Relaxed structures: YAuBi2

In YAuBi2, one Au atom in 8 was replaced by In or Pt. All runs used one cell of 32 atoms, in which the atoms and the lattice relaxed.

YAuBi2 (C2/m), relaxed in PBEsol (our DFT code):
{"group": "C2/m", "cell": {"a": 6.533, "b": 6.538, "c": 10.051, "beta": 108.93}, "sites": [["Au", "4h", 0, 0.2503, 0.5], ["Bi", "4e", 0.25, 0.25, 0], ["Bi", "4i", 0.1517, 0.5, 0.3018], ["Y", "4i", 0.1389, 0, 0.2763]]}

YAuBi2 (C2/m), relaxed in BEEF-vdW (VASP):
{"group": "C2/m", "cell": {"a": 6.703, "b": 6.704, "c": 10.267, "beta": 108.82}, "sites": [["Au", "4h", 0, 0.2501, 0.5], ["Bi", "4e", 0.25, 0.25, 0], ["Bi", "4i", 0.1501, 0.5, 0.2968], ["Y", "4i", 0.1426, 0, 0.281]]}

YAuBi2 (C2/m), relaxed in HSE06 (our DFT code):
{"group": "C2/m", "cell": {"a": 6.444, "b": 6.449, "c": 10.502, "beta": 107.44}, "sites": [["Au", "4h", 0, 0.2495, 0.5], ["Bi", "4e", 0.25, 0.25, 0], ["Bi", "4i", 0.1557, 0.5, 0.308], ["Y", "4i", 0.1373, 0, 0.2679]]}

In substituting for Au in YAuBi2 (C2/m), 1 in 8, relaxed in PBEsol (our DFT code):
32
Lattice="9.2571 -0.0011 -0.0089 0.0011 -9.2571 0.0089 2.3234 2.3234 -9.5673" pbc="T T T"
Bi 6.981 -0.012 -9.552
Bi 4.66 -6.909 -9.531
Bi 9.254 -6.913 -9.544
Bi 6.978 -4.606 -9.52
Y 2.301 -2.409 -7.05
Y 2.306 -6.843 -7.029
Y 6.952 -6.87 -6.858
Y 6.96 -2.381 -6.886
Bi 4.663 0.002 -6.856
Bi 9.233 0.001 -6.82
Bi 4.614 -4.62 -6.597
Bi 9.281 -4.622 -6.562
Au 6.919 -0.019 -4.882
Au 4.505 -7.063 -4.795
Au 9.39 -7.066 -4.784
Au 6.927 -4.604 -4.784
Au 4.507 -2.184 -4.784
Au 9.386 -2.182 -4.772
In 2.341 -0.017 -4.784
Au 2.343 -4.596 -4.685
Bi 6.945 -6.958 -3.006
Bi 6.943 -2.29 -2.97
Bi 2.322 -6.909 -2.747
Y 4.705 -4.637 -2.681
Y 9.194 -4.628 -2.709
Bi 2.322 -2.339 -2.711
Y 4.732 0.023 -2.517
Y 9.166 0.018 -2.538
Bi 9.237 -6.93 -0.024
Bi 2.335 -4.658 -0.015
Bi 6.93 -4.655 -0.047
Bi 9.233 -2.336 -0.036

In substituting for Au in YAuBi2 (C2/m), 1 in 8, relaxed in BEEF-vdW (VASP):
32
Lattice="9.5016 -0.0017 -0.0133 0.0017 -9.5016 0.0133 2.389 2.389 -9.7675" pbc="T T T"
Bi 7.169 -0.01 -9.751
Bi 4.788 -7.09 -9.722
Bi 9.505 -7.093 -9.744
Bi 7.167 -4.724 -9.717
Y 2.364 -2.482 -7.165
Y 2.369 -7.011 -7.142
Y 7.134 -7.063 -6.952
Y 7.146 -2.429 -6.987
Bi 4.777 0.004 -7.024
Bi 9.492 0.004 -6.997
Bi 4.748 -4.74 -6.795
Bi 9.515 -4.742 -6.767
Au 7.113 -0.014 -4.968
Au 4.641 -7.232 -4.889
Au 9.624 -7.235 -4.884
Au 7.112 -4.723 -4.884
Au 4.643 -2.254 -4.884
Au 9.621 -2.252 -4.878
In 2.403 -0.014 -4.884
Au 2.403 -4.724 -4.799
Bi 7.131 -7.126 -3.001
Bi 7.129 -2.359 -2.972
Bi 2.385 -7.103 -2.77
Y 4.818 -4.757 -2.781
Y 9.452 -4.745 -2.815
Bi 2.385 -2.388 -2.744
Y 4.871 0.025 -2.602
Y 9.401 0.02 -2.625
Bi 7.113 -4.778 -0.051
Bi 9.482 -7.116 -0.024
Bi 2.399 -4.78 -0.017
Bi 9.479 -2.399 -0.045

In substituting for Au in YAuBi2 (C2/m), 1 in 8, relaxed in r2SCAN (our DFT code):
32
Lattice="9.272 -0.003 -0.0009 0.003 -9.272 0.0009 2.3181 2.3181 -9.8709" pbc="T T T"
Bi 4.67 -6.932 -9.819
Bi 9.26 -6.937 -9.844
Bi 6.986 -4.629 -9.809
Bi 6.988 -0.027 -9.84
Y 2.312 -6.845 -7.324
Y 2.303 -2.423 -7.341
Y 6.956 -6.865 -7.103
Y 6.968 -2.404 -7.142
Bi 4.652 -0.003 -7.044
Bi 9.259 -0.004 -7.003
Bi 4.603 -4.625 -6.726
Bi 9.308 -4.632 -6.674
Au 6.919 -0.031 -5.082
Au 4.457 -7.128 -4.959
Au 9.455 -7.137 -4.935
Au 6.929 -4.611 -4.935
Au 4.463 -2.144 -4.935
Au 9.446 -2.138 -4.912
In 2.339 -0.021 -4.935
Au 2.349 -4.601 -4.789
Bi 6.95 -6.99 -3.196
Bi 6.944 -2.285 -3.145
Bi 2.322 -6.941 -2.868
Y 9.183 -4.638 -2.768
Bi 2.321 -2.334 -2.827
Y 4.722 -4.65 -2.729
Y 4.741 0.015 -2.53
Y 9.163 0.007 -2.547
Bi 6.947 -4.668 -0.062
Bi 9.251 -2.352 -0.051
Bi 9.255 -6.942 -0.027
Bi 2.345 -4.67 -0.031

In substituting for Au in YAuBi2 (C2/m), 1 in 8, relaxed in HSE06 (our DFT code):
32
Lattice="9.1649 -0.0044 0.008 0.0044 -9.1649 -0.008 2.2816 2.2816 -9.9931" pbc="T T T"
Bi 4.601 -6.868 -9.96
Bi 9.141 -6.871 -9.962
Bi 6.886 -0.025 -9.951
Bi 6.886 -4.588 -9.95
Y 2.29 -6.786 -7.462
Y 2.282 -2.384 -7.475
Y 6.875 -6.794 -7.276
Y 6.883 -2.372 -7.305
Bi 4.593 -0.008 -7.086
Bi 9.157 -0.01 -7.049
Bi 4.551 -4.578 -6.841
Bi 9.194 -4.583 -6.796
Au 6.847 -0.028 -5.116
Au 4.454 -7.002 -5.023
Au 9.29 -7.009 -4.997
Au 6.849 -4.567 -4.997
Au 4.459 -2.178 -4.997
Au 9.283 -2.172 -4.97
In 2.306 -0.025 -4.997
Au 2.31 -4.566 -4.877
Bi 6.864 -6.912 -3.197
Bi 6.859 -2.269 -3.152
Bi 2.291 -6.875 -2.944
Bi 2.29 -2.311 -2.907
Y 4.653 -4.601 -2.688
Y 9.076 -4.593 -2.717
Y 4.665 -0.001 -2.518
Y 9.068 -0.009 -2.531
Bi 9.152 -6.86 -0.031
Bi 2.307 -4.605 -0.042
Bi 6.869 -4.605 -0.043
Bi 9.15 -2.32 -0.034

Pt substituting for Au in YAuBi2 (C2/m), 1 in 8, relaxed in PBEsol (our DFT code):
32
Lattice="9.276 0.0012 0.0138 -0.0012 -9.276 -0.0138 2.3051 2.3051 -9.4054" pbc="T T T"
Bi 4.612 -2.307 -9.401
Bi 9.273 -2.338 -9.385
Bi 2.329 -0.016 -9.389
Y 2.324 -6.998 -6.796
Y 6.94 -6.999 -6.817
Y 6.94 -2.303 -6.849
Bi 4.632 -4.655 -6.654
Y 2.323 -2.274 -6.736
Bi 9.265 -4.66 -6.57
Bi 9.275 -0.018 -6.542
Bi 4.587 -0.013 -6.409
Au 9.279 -6.974 -4.703
Au 4.656 -6.88 -4.699
Au 2.336 -4.673 -4.734
Au 6.93 -4.625 -4.703
Au 4.737 -2.432 -4.703
Au 9.185 -2.351 -4.707
Au 6.978 -0.031 -4.671
Pt 2.205 0.1 -4.703
Bi 2.318 -2.282 -2.996
Bi 2.324 -6.97 -2.863
Bi 6.965 -6.96 -2.835
Bi 6.96 -2.327 -2.751
Y 4.58 -0.018 -2.669
Y 4.608 -4.634 -2.557
Y 9.304 -4.635 -2.589
Y 9.303 -0.018 -2.609
Bi 0 -6.955 -0.01
Bi 4.643 -6.968 -0.021
Bi 4.612 -2.307 -0.004
Bi 2.321 -0.024 -0.016
Bi 6.955 0 0.01

Pt substituting for Au in YAuBi2 (C2/m), 1 in 8, relaxed in BEEF-vdW (VASP):
32
Lattice="9.5259 0.0033 0.0101 -0.0033 -9.5259 -0.0101 2.3718 2.3718 -9.587" pbc="T T T"
Bi 4.747 -2.374 -9.581
Bi 9.526 -2.377 -9.56
Bi 2.392 -0.008 -9.558
Bi 9.525 2.355 -9.577
Y 7.129 -7.175 -6.93
Y 7.133 -2.352 -6.922
Y 2.385 -7.218 -6.834
Bi 4.751 -4.772 -6.803
Bi 9.522 -4.771 -6.812
Y 2.388 -2.3 -6.804
Bi 9.525 -0.002 -6.665
Bi 4.74 -0.004 -6.627
Au 4.824 -7.079 -4.791
Au 9.463 -7.091 -4.794
Au 2.359 -4.777 -4.837
Au 7.147 -4.775 -4.794
Au 4.841 -2.469 -4.794
Au 9.451 -2.452 -4.796
Pt 2.33 0.041 -4.794
Au 7.149 0.013 -4.75
Bi 2.376 -2.368 -2.96
Bi 2.374 -7.153 -2.922
Bi 7.143 -7.15 -2.775
Bi 7.144 -2.38 -2.784
Y 4.671 -0.016 -2.783
Y 9.59 -0.014 -2.753
Y 4.724 -4.762 -2.665
Y 9.547 -4.757 -2.657
Bi 0.016 -7.153 -0.01
Bi 4.749 -7.154 -0.027
Bi 4.746 -2.375 -0.006
Bi 2.38 -0.02 -0.029

Pt substituting for Au in YAuBi2 (C2/m), 1 in 8, relaxed in r2SCAN (our DFT code):
32
Lattice="9.2516 -0.0122 -0.044 0.0122 -9.2516 0.044 2.3549 2.3549 -9.8462" pbc="T T T"
Bi 9.276 -6.887 -9.83
Bi 9.332 -2.305 -9.827
Bi 4.644 -2.233 -9.826
Bi 2.401 0.017 -9.793
Y 6.919 -2.302 -7.192
Y 6.933 -7.003 -7.126
Y 2.326 -6.993 -7.049
Y 2.323 -2.262 -7.013
Bi 4.63 -4.646 -6.922
Bi 9.249 -4.662 -6.836
Bi 9.249 -0.037 -6.824
Bi 4.587 -0.008 -6.622
Au 9.15 -2.362 -4.959
Au 9.286 -6.931 -4.923
Au 4.717 -6.795 -4.887
Au 2.363 -4.639 -4.945
Au 6.944 -4.589 -4.923
Au 4.8 -2.445 -4.923
Au 6.993 -0.008 -4.902
Pt 2.197 0.158 -4.923
Bi 2.363 -2.232 -3.224
Bi 2.392 -6.894 -3.023
Bi 7.017 -6.894 -3.011
Bi 7.001 -2.275 -2.924
Y 4.617 0.032 -2.833
Y 9.348 0.029 -2.798
Y 4.657 -4.564 -2.654
Y 9.358 -4.578 -2.72
Bi 2.338 -0.046 -0.054
Bi 4.66 -6.977 -0.019
Bi 9.242 -6.921 -0.016
Bi 4.588 -2.29 -0.02

Pt substituting for Au in YAuBi2 (C2/m), 1 in 8, relaxed in HSE06 (our DFT code):
32
Lattice="9.1453 -0.0073 -0.0468 0.0073 -9.1453 0.0468 2.3328 2.3328 -9.9579" pbc="T T T"
Bi 11.476 -4.52 -9.963
Bi 9.21 -2.255 -9.946
Bi 4.609 -2.223 -9.934
Bi 2.357 0.037 -9.913
Y 6.853 -6.911 -7.267
Y 6.847 -2.27 -7.297
Y 2.29 -6.915 -7.162
Y 2.288 -2.242 -7.171
Bi 4.579 -4.588 -6.941
Bi 9.142 -4.593 -6.925
Bi 9.148 -0.018 -6.871
Bi 4.545 -0.009 -6.769
Au 9.16 -6.827 -4.979
Au 2.312 -4.554 -4.991
Au 6.877 -4.544 -4.979
Au 4.691 -2.358 -4.979
Au 9.113 -2.322 -5.009
Au 6.887 0.021 -4.967
Pt 2.225 0.108 -4.979
Au 4.655 -6.78 -4.949
Bi 2.341 -2.212 -3.189
Bi 2.351 -6.815 -3.087
Bi 6.926 -6.809 -3.032
Bi 6.921 -2.247 -3.017
Y 4.574 0.044 -2.787
Y 9.248 0.043 -2.796
Y 4.603 -4.515 -2.661
Y 9.244 -4.521 -2.691
Bi 6.853 -9.143 0.005
Bi 4.588 -6.878 -0.012
Bi 4.556 -2.277 -0.024
Bi 2.296 -0.024 -0.045
